Relaxed structures: Al2SiS

In Al2SiS, one Al atom in 32 was replaced by Ni, Zn or Sn. All runs used one cell of 64 atoms, in which the atoms and the lattice relaxed.

Sn substituting for Al in Al2SiS (I-42d), 1 in 32, relaxed in HSE06 (VASP):
64
Lattice="11.1564 0 -0.0681 0 11.0287 0 -0.0691 0 11.2969" pbc="T T T"
Si 0.015 0.007 0.006
S 8.367 2.762 -0.038
Si 0.006 5.519 0.015
S 8.38 8.264 -0.034
Al 4.301 1.393 1.282
Al 9.772 1.367 1.353
Al 1.413 4.147 1.395
Al 6.964 4.148 1.378
Al 4.211 6.897 1.361
Al 9.807 6.912 1.377
Al 1.42 9.646 1.38
Al 6.968 9.64 1.378
S 3.014 10.947 2.56
Si 11.112 2.835 2.724
S 8.361 0.01 2.785
Si 5.573 2.772 2.78
S 2.78 5.54 2.793
S 8.379 5.516 2.773
Si 5.598 8.245 2.785
Si 0.001 8.334 2.845
Sn 1.369 1.225 4.228
Al 6.947 1.4 4.194
Al 4.156 4.133 4.173
Al 9.737 4.133 4.214
Al 1.369 6.925 4.228
Al 6.947 6.859 4.194
Al 4.192 9.613 4.166
Al 9.702 9.613 4.221
S 5.533 0.01 5.603
Si 8.32 2.772 5.608
S 5.514 5.516 5.615
S 11.113 5.54 5.595
Si 8.296 8.245 5.602
Si 2.737 8.334 5.611
Si 2.782 2.835 5.663
S 10.879 10.947 5.827
Al 4.122 1.367 7.035
Al 6.93 4.148 7.01
Al 4.087 6.912 7.011
Al 9.683 6.897 7.026
Al 6.926 9.64 7.01
Al 9.593 1.393 7.106
Al 1.324 4.147 7.061
Al 1.317 9.646 7.075
Si 2.723 0.007 8.449
S 5.526 2.762 8.426
S 11.087 2.768 8.419
Si 2.731 5.519 8.44
Si 8.305 5.515 8.433
S 5.513 8.264 8.421
S 11.099 8.259 8.43
Si 8.258 11.004 8.473
Al 6.912 1.383 9.842
Al 4.129 4.157 9.84
Al 9.696 4.157 9.845
Al 6.912 6.882 9.842
Al 4.126 9.662 9.836
Al 9.698 9.662 9.848
Al 1.334 1.364 9.876
Al 1.334 6.853 9.876
Si 5.567 11.004 11.211
S 2.737 2.768 11.266
Si 5.52 5.515 11.251
S 2.725 8.259 11.255
